Relaxed structures: Mo2SSe3

One point defect at a time was put into Mo2SSe3: S vacancy; Mo vacancy (next to 3 S and 3 Se); Se-on-Mo antisite (next to 3 S and 3 Se). The perfect cell has 24 atoms. Its lattice was held, and the atoms relaxed.

A neutral Se-on-Mo antisite (next to 3 S and 3 Se) in Mo2SSe3 (P3m1), 24-atom cell, relaxed in PBE+D3(BJ):
24
Lattice="6.4877 0 0 -3.2438 5.6185 0 0 0 12.5666" pbc="T T T"
Se 1.692 2.865 1.498
Se 3.226 5.522 1.498
Se 0.077 5.569 1.473
Se -1.584 2.782 1.554
Mo 4.866 0.859 3.227
Mo 0.062 3.777 3.227
Mo 3.281 3.719 3.25
Se 1.064 1.253 3.353
S 3.231 0.002 4.671
S -1.591 2.786 4.738
S 1.686 2.942 4.861
S 3.156 5.489 4.861
Se 1.631 0.926 7.694
Se 4.868 0.925 7.689
Se 0.007 3.742 7.689
Se 3.251 3.736 7.695
Mo -1.612 2.798 9.375
Mo 1.627 2.801 9.377
Mo -3.239 5.611 9.377
Mo 0.009 5.608 9.383
Se 1.629 0.927 11.063
Se 4.876 0.929 11.066
Se 0.007 3.733 11.066
Se 3.251 3.736 11.062
